Relaxed structures: Ni

A uniaxial stress strained pure Ni along [1-100]. Positive strain is tensile. The atoms and the rest of the lattice relaxed, so that the only stress is the imposed one.

Ni (P63/mmc), -1.6% uniaxial strain along [1-100], spin-polarized, relaxed in PBEsol (VASP):
{"group": "Cmcm", "cell": {"a": 2.462, "b": 4.17, "c": 4.027}, "sites": [["Ni", "4c", 0, 0.3307, 0.75]]}

Ni (P63/mmc), -1.6% uniaxial strain along [1-100], spin-polarized, relaxed in LDA (CP2K):
{"group": "Cmcm", "cell": {"a": 2.439, "b": 4.13, "c": 3.989}, "sites": [["Ni", "4c", 0, 0.3308, 0.75]]}

Ni (P63/mmc), -0.8% uniaxial strain along [1-100], spin-polarized, relaxed in PBEsol (VASP):
{"group": "Cmcm", "cell": {"a": 2.454, "b": 4.204, "c": 4.021}, "sites": [["Ni", "4c", 0, 0.3321, 0.75]]}

Ni (P63/mmc), -0.8% uniaxial strain along [1-100], spin-polarized, relaxed in LDA (CP2K):
{"group": "Cmcm", "cell": {"a": 2.431, "b": 4.163, "c": 3.982}, "sites": [["Ni", "4c", 0, 0.3322, 0.75]]}

Ni (P63/mmc), +0.8% uniaxial strain along [1-100], spin-polarized, relaxed in PBEsol (VASP):
{"group": "Cmcm", "cell": {"a": 2.44, "b": 4.272, "c": 4.006}, "sites": [["Ni", "4c", 0, 0.3345, 0.25]]}

Ni (P63/mmc), +0.8% uniaxial strain along [1-100], spin-polarized, relaxed in LDA (CP2K):
{"group": "Cmcm", "cell": {"a": 2.416, "b": 4.231, "c": 3.966}, "sites": [["Ni", "4c", 0, 0.3345, 0.25]]}

Ni (P63/mmc), +1.6% uniaxial strain along [1-100], spin-polarized, relaxed in PBEsol (VASP):
{"group": "Cmcm", "cell": {"a": 2.434, "b": 4.306, "c": 3.997}, "sites": [["Ni", "4c", 0, 0.3357, 0.25]]}

Ni (P63/mmc), +1.6% uniaxial strain along [1-100], spin-polarized, relaxed in r2SCAN (VASP):
{"group": "Cmcm", "cell": {"a": 2.431, "b": 4.301, "c": 4.064}, "sites": [["Ni", "4c", 0, 0.3361, 0.25]]}

Ni (P63/mmc), +1.6% uniaxial strain along [1-100], spin-polarized, relaxed in LDA (CP2K):
{"group": "Cmcm", "cell": {"a": 2.41, "b": 4.264, "c": 3.958}, "sites": [["Ni", "4c", 0, 0.3357, 0.25]]}

Ni (P63/mmc), +1.6% uniaxial strain along [1-100], other dimensions held, spin-polarized, relaxed in PBEsol (VASP):
{"group": "Cmcm", "cell": {"a": 2.447, "b": 4.306, "c": 4.014}, "sites": [["Ni", "4c", 0, 0.335, 0.25]]}

Ni (P63/mmc), +1.6% uniaxial strain along [1-100], other dimensions held, spin-polarized, relaxed in LDA (CP2K):
{"group": "Cmcm", "cell": {"a": 2.423, "b": 4.264, "c": 3.975}, "sites": [["Ni", "4c", 0, 0.335, 0.25]]}
